Trigonal In2Al5N4As3 from first principles

This crystal was built from In2Al5P4As3 (R3m; itself made from AlP by substitution) by replacing P by N.

How was it computed?
The geometry is from r2SCAN (our DFT code, 500 eV cutoff) under symmetry constraints. Values from the hybrid HSE06 (our DFT code) follow a separate relaxation.

Computing times, on virtual CPUs of a shared AMD EPYC server
Method | k-points | One run
r2SCAN (our DFT code) | 9×9×9 | 2.7 min on 2 CPUs
r2SCAN (VASP) | 9×9×9 | not given
r2SCAN+SOC (our DFT code) | 9×9×9 | 2.6 min on 4 CPUs
HSE06 (our DFT code) | 9×9×9 | 1.8 min on 16 CPUs
One run is the wall time to compute the 14-atom cell from scratch, at fixed geometry with those k-points, plus any analysis of its bands, orbitals and charges, which differs between methods.

An atom moved by 1.4 Å as the cell relaxed, so its bonds may not be those that it was built with. The cell's proportions changed by 45% as it relaxed. A machine-learned potential finds that this structure, once disturbed, distorts and gains at least 53 meV per atom. HSE06 tends to make a metal's bands too wide and its moments too large, so a GGA is often nearer to measurement. The density of states is a broadened average over interpolated bands, and can be 20% or more from the value at the Fermi level itself.

Where are the atoms?
The crystal is trigonal, R3m (No. 160, hexagonal axes), with a = 3.137 Å, c = 79.479 Å. Its sites are Al 3a (0, 0, 0.9919), 3a (0, 0, 0.4357), 3a (0, 0, 0.1541), 3a (0, 0, 0.8521), 3a (0, 0, 0.2936); N 3a (0, 0, 0.6657), 3a (0, 0, 0.8267), 3a (0, 0, 0.5245), 3a (0, 0, 0.9679); As 3a (0, 0, 0.4057), 3a (0, 0, 0.1220), 3a (0, 0, 0.2618); In 3a (0, 0, 0.6938), 3a (0, 0, 0.5545).

What is known of its stability?
At 0 K, the machine-learned potential MACE-MPA-0 finds it unstable, with imaginary vibration in a supercell of 56 atoms (down to 211i cm⁻¹).

What does the calculation predict?
Property | r2SCAN | HSE06
Formation energy (eV/atom) | −0.672 | −0.589
Volume per atom (Å³) | 16.13 | 16.02
Density of states within 0.4 eV of E_F (states/eV per atom) | 0.19 | 0.16

It has no band gap in r2SCAN. It has none in HSE06 either. GAM in the program VASP disagrees on the formation energy, giving 0.008 eV/atom. The machine-learned potential MACE-MPA-0 disagrees on the volume per atom, giving 18.37 Å³.